Relaxed structures: CuWO4

Biaxial strain was applied to CuWO4 in the (010) plane. Positive strain is tensile. The atoms and the rest of the lattice relaxed, so that the only stress is the imposed one.

CuWO4 (P-1), spin-polarized, relaxed in PBE (VASP):
{"group": "P-1", "cell": {"a": 4.853, "b": 4.94, "c": 6.057, "alpha": 86.75, "beta": 79.94, "gamma": 85.61}, "sites": [["Cu", "2i", 0.4908, 0.7499, 0.6517], ["O", "2i", 0.2116, 0.5692, 0.8769], ["O", "2i", 0.2127, 0.0464, 0.0815], ["O", "2i", 0.2462, 0.5645, 0.3398], ["O", "2i", 0.2667, 0.0983, 0.6204], ["W", "2i", 0.0212, 0.7427, 0.1665]]}

CuWO4 (P-1), -1.5% biaxial strain in the (010) plane, spin-polarized, relaxed in PBE (VASP):
{"group": "P-1", "cell": {"a": 4.78, "b": 4.987, "c": 5.963, "alpha": 87.15, "beta": 79.97, "gamma": 85.88}, "sites": [["Cu", "2i", 0.4903, 0.7494, 0.6492], ["O", "2i", 0.2126, 0.5693, 0.8752], ["O", "2i", 0.2163, 0.0476, 0.0833], ["O", "2i", 0.2494, 0.5685, 0.3447], ["O", "2i", 0.2657, 0.097, 0.6191], ["W", "2i", 0.0259, 0.7442, 0.166]]}

CuWO4 (P-1), +1.5% biaxial strain in the (010) plane, spin-polarized, relaxed in PBE (VASP):
{"group": "P-1", "cell": {"a": 4.898, "b": 4.926, "c": 6.145, "alpha": 79.97, "beta": 86.34, "gamma": 85.31}, "sites": [["Cu", "2i", 0.2496, 0.5086, 0.3454], ["O", "2i", 0.045, 0.209, 0.0796], ["O", "2i", 0.0991, 0.2675, 0.6215], ["O", "2i", 0.4314, 0.7895, 0.1216], ["O", "2i", 0.4396, 0.7571, 0.6651], ["W", "2i", 0.2585, 0.984, 0.833]]}

CuWO4 (P-1), +3% biaxial strain in the (010) plane, spin-polarized, relaxed in PBE (VASP):
{"group": "P-1", "cell": {"a": 4.862, "b": 4.998, "c": 6.236, "alpha": 79.97, "beta": 85.82, "gamma": 84.88}, "sites": [["Cu", "2i", 0.2492, 0.5077, 0.3419], ["O", "2i", 0.0432, 0.2052, 0.0779], ["O", "2i", 0.0999, 0.2685, 0.623], ["O", "2i", 0.4325, 0.7904, 0.1201], ["O", "2i", 0.4444, 0.761, 0.6703], ["W", "2i", 0.2596, 0.9898, 0.8328]]}

CuWO4 (P-1), +3% biaxial strain in the (010) plane, other dimensions held, spin-polarized, relaxed in PBE (VASP):
{"group": "P-1", "cell": {"a": 4.941, "b": 4.999, "c": 6.236, "alpha": 79.96, "beta": 86.69, "gamma": 85.5}, "sites": [["Cu", "2i", 0.2487, 0.5067, 0.3428], ["O", "2i", 0.0424, 0.204, 0.0804], ["O", "2i", 0.1015, 0.2696, 0.625], ["O", "2i", 0.4309, 0.7918, 0.1206], ["O", "2i", 0.4424, 0.761, 0.672], ["W", "2i", 0.2591, 0.9861, 0.8338]]}
